Relaxed structures: Ba11SrZn12Ga4

A second Sr atom was put on Ba sites at different distances from the first, in Sr-doped Ba3Zn3Ga. All runs used one cell of 28 atoms, in which the atoms and the lattice relaxed.

Ba11SrZn12Ga4 (P1), relaxed in r2SCAN:
28
Lattice="5.6316 2.5472 -0.2206 -5.6456 7.6752 0.2392 0.064 -2.5282 14.9362" pbc="T T T"
Ba 4.02 2.59 1.022
Zn 0.546 2.596 1.134
Ba -1.678 5.086 1.242
Zn 0.502 7.647 1.164
Zn -0.335 2.553 3.506
Zn -0.329 7.671 3.526
Ba 1.844 5.103 3.561
Ba -3.776 7.693 3.804
Ba 3.964 2.546 5.713
Ga 0.499 2.554 5.897
Ba -1.658 5.124 5.934
Ga 0.514 7.677 5.917
Zn 1.495 0.004 6.979
Zn 1.501 5.133 6.997
Zn -1.434 2.568 7.947
Zn -1.433 7.679 7.998
Ga -0.446 0.014 9.048
Ba 1.705 2.566 9.027
Ga -0.45 5.139 9.057
Ba -3.911 5.151 9.272
Ba 3.88 0.039 11.174
Ba -1.826 2.552 11.355
Zn 0.433 0.053 11.458
Zn 0.389 5.106 11.458
Sr 1.58 2.558 13.681
Zn -0.526 0.053 13.771
Zn -0.448 5.108 13.786
Ba -3.923 5.156 13.939

Ba11SrZn12Ga4 (P1), relaxed in PBEsol:
28
Lattice="5.5759 2.4574 -0.2212 -5.592 7.4092 0.2324 0.0581 -2.4507 14.7143" pbc="T T T"
Ba 3.967 2.491 1.013
Zn 0.564 2.505 1.124
Zn 0.531 7.387 1.144
Ba -1.664 4.922 1.239
Zn -0.372 2.466 3.491
Ba 1.814 4.926 3.475
Zn -0.371 7.405 3.502
Ba -3.756 7.421 3.698
Ba 3.914 2.455 5.561
Ba -1.666 4.942 5.786
Ga 0.533 2.466 5.881
Ga 0.534 7.401 5.896
Zn 1.509 0.001 6.834
Zn 1.503 4.942 6.847
Zn -1.438 2.473 7.874
Zn -1.441 7.41 7.906
Ga -0.464 0.01 8.84
Ga -0.471 4.948 8.844
Ba 1.718 2.47 8.945
Ba -3.853 4.962 9.185
Ba 3.843 0.024 11.033
Ba -1.805 2.462 11.226
Zn 0.414 4.918 11.246
Zn 0.454 0.04 11.251
Sr 1.565 2.455 13.477
Zn -0.573 0.034 13.558
Zn -0.502 4.92 13.566
Ba -3.898 4.967 13.714

Ba5SrZn6Ga2 (P1), close pair, relaxed in r2SCAN:
28
Lattice="5.6245 2.5263 -0.225 -5.6475 7.6336 0.2462 0.0519 -2.5088 14.8963" pbc="T T T"
Ba 3.994 2.549 1.003
Zn 0.527 2.61 1.139
Sr -1.569 5.077 1.236
Zn 0.562 7.576 1.159
Zn -0.327 2.573 3.487
Ba 1.868 5.102 3.547
Zn -0.369 7.597 3.491
Ba -3.813 7.629 3.768
Ba 3.941 2.525 5.667
Ga 0.492 2.54 5.889
Ba -1.669 5.101 5.902
Ga 0.493 7.636 5.902
Zn 1.478 0.008 6.937
Zn 1.48 5.099 6.977
Zn -1.45 2.552 7.941
Zn -1.448 7.643 7.981
Ga -0.463 0.015 9.015
Ba 1.699 2.55 9.015
Ga -0.462 5.112 9.029
Ba -3.911 5.127 9.25
Ba 3.841 0.023 11.149
Zn 0.398 0.055 11.427
Ba -1.84 2.549 11.37
Zn 0.356 5.078 11.431
Sr 1.597 2.574 13.682
Zn -0.534 0.075 13.758
Zn -0.499 5.041 13.779
Ba -3.966 5.102 13.914

Ba5SrZn6Ga2 (P1), close pair, relaxed in PBEsol:
28
Lattice="5.5733 2.4412 -0.226 -5.5987 7.3816 0.2389 0.0458 -2.4374 14.6761" pbc="T T T"
Ba 3.957 2.452 0.999
Zn 0.557 2.519 1.128
Zn 0.594 7.33 1.142
Sr -1.562 4.916 1.222
Zn -0.368 2.485 3.466
Ba 1.839 4.922 3.468
Zn -0.406 7.34 3.466
Ba -3.797 7.373 3.675
Ba 3.888 2.435 5.521
Ba -1.687 4.927 5.763
Ga 0.512 2.456 5.868
Ga 0.505 7.37 5.879
Zn 1.486 0 6.8
Zn 1.478 4.922 6.831
Zn -1.458 2.463 7.858
Zn -1.467 7.386 7.888
Ga -0.486 0.016 8.81
Ga -0.492 4.929 8.821
Ba 1.706 2.459 8.926
Ba -3.868 4.95 9.168
Ba 3.819 0.012 11.014
Zn 0.427 0.047 11.223
Ba -1.819 2.463 11.221
Zn 0.389 4.899 11.223
Zn -0.573 0.055 13.547
Sr 1.583 2.469 13.467
Zn -0.536 4.867 13.562
Ba -3.936 4.933 13.69

Ba5SrZn6Ga2 (P1), middle pair, relaxed in r2SCAN:
28
Lattice="5.6285 2.5187 -0.1944 -5.6388 7.5807 0.2119 0.1323 -2.4988 14.9707" pbc="T T T"
Zn 0.581 2.567 1.143
Ba 4.027 2.565 1.055
Ba -1.64 5.032 1.232
Zn 0.545 7.568 1.164
Zn -0.295 2.532 3.528
Zn -0.314 7.577 3.535
Ba 1.875 5.066 3.595
Ba -3.751 7.581 3.764
Ba 3.957 2.52 5.72
Ga 0.538 2.514 5.93
Ga 0.54 7.598 5.942
Ba -1.628 5.067 5.979
Zn 1.497 0.045 6.956
Zn 1.541 5.014 7.045
Zn -1.417 2.494 8.014
Zn -1.427 7.639 8.031
Sr 1.666 2.494 8.995
Ga -0.533 0.056 9.094
Ga -0.405 5.008 9.09
Ba -3.893 5.103 9.259
Ba 3.972 0.051 11.23
Zn 0.528 0.1 11.445
Ba -1.788 2.504 11.381
Zn 0.462 4.991 11.47
Sr 1.676 2.524 13.677
Zn -0.431 0.054 13.799
Zn -0.349 5.046 13.822
Ba -3.827 5.099 13.938

Ba5SrZn6Ga2 (P1), middle pair, relaxed in PBEsol:
28
Lattice="5.5808 2.4321 -0.1898 -5.5922 7.3224 0.2017 0.1399 -2.4214 14.7577" pbc="T T T"
Ba 3.979 2.467 1.047
Zn 0.593 2.478 1.131
Zn 0.572 7.309 1.144
Ba -1.632 4.871 1.23
Zn -0.346 2.444 3.505
Ba 1.851 4.881 3.511
Zn -0.358 7.315 3.515
Ba -3.748 7.323 3.668
Ba 3.917 2.42 5.607
Ba -1.64 4.896 5.815
Ga 0.553 2.435 5.904
Ga 0.571 7.32 5.93
Zn 1.515 0.018 6.84
Zn 1.54 4.863 6.894
Zn -1.421 2.43 7.919
Zn -1.413 7.343 7.962
Ga -0.507 0.04 8.902
Sr 1.696 2.417 8.897
Ga -0.423 4.85 8.877
Ba -3.818 4.919 9.192
Ba 3.96 0.047 11.11
Ba -1.744 2.416 11.249
Zn 0.575 0.096 11.255
Zn 0.505 4.81 11.257
Sr 1.674 2.428 13.496
Zn -0.464 0.042 13.597
Zn -0.394 4.868 13.602
Ba -3.794 4.917 13.72

Ba5SrZn6Ga2 (P1), far pair, relaxed in r2SCAN:
28
Lattice="5.6311 2.5161 -0.1917 -5.6444 7.5795 0.2027 0.1447 -2.5075 14.9755" pbc="T T T"
Ba 4.051 2.562 1.036
Zn 0.584 2.57 1.135
Ba -1.67 5.03 1.246
Zn 0.535 7.555 1.162
Zn -0.325 2.516 3.52
Ba 1.86 5.019 3.542
Zn -0.285 7.588 3.54
Ba -3.736 7.625 3.807
Ba 4.013 2.524 5.787
Ga 0.543 2.544 5.926
Ba -1.659 5.057 5.912
Ga 0.56 7.565 5.942
Zn 1.552 -0.047 7.035
Zn 1.511 5.101 6.959
Zn -1.418 2.588 7.991
Zn -1.414 7.54 8.051
Ba 1.735 2.552 9.047
Ga -0.388 -0.054 9.083
Ga -0.538 5.108 9.11
Sr -3.947 5.036 9.2
Ba 3.912 0.012 11.218
Ba -1.719 2.525 11.395
Zn 0.508 -0.005 11.472
Zn 0.488 5.076 11.451
Sr 1.681 2.52 13.722
Zn -0.422 0.038 13.812
Zn -0.353 5.023 13.813
Ba -3.821 5.069 13.898

Ba5SrZn6Ga2 (P1), far pair, relaxed in PBEsol:
28
Lattice="5.5793 2.4329 -0.1898 -5.5924 7.328 0.1927 0.146 -2.4362 14.7551" pbc="T T T"
Ba 3.999 2.471 1.033
Zn 0.6 2.481 1.121
Zn 0.559 7.307 1.14
Ba -1.654 4.869 1.237
Zn -0.359 2.435 3.502
Ba 1.827 4.862 3.473
Zn -0.342 7.331 3.506
Ba -3.72 7.349 3.691
Ba 3.951 2.438 5.616
Ba -1.661 4.874 5.794
Ga 0.575 2.443 5.911
Ga 0.562 7.312 5.909
Zn 1.515 4.9 6.847
Zn 1.549 -0.025 6.879
Zn -1.409 2.457 7.926
Zn -1.419 7.313 7.938
Ga -0.413 -0.034 8.869
Ga -0.511 4.919 8.903
Ba 1.76 2.454 8.982
Sr -3.876 4.877 9.096
Ba 3.902 -0.003 11.08
Zn 0.544 -0.021 11.254
Ba -1.685 2.444 11.268
Zn 0.535 4.906 11.25
Sr 1.674 2.42 13.516
Zn -0.465 0.017 13.588
Zn -0.39 4.855 13.596
Ba -3.786 4.896 13.687
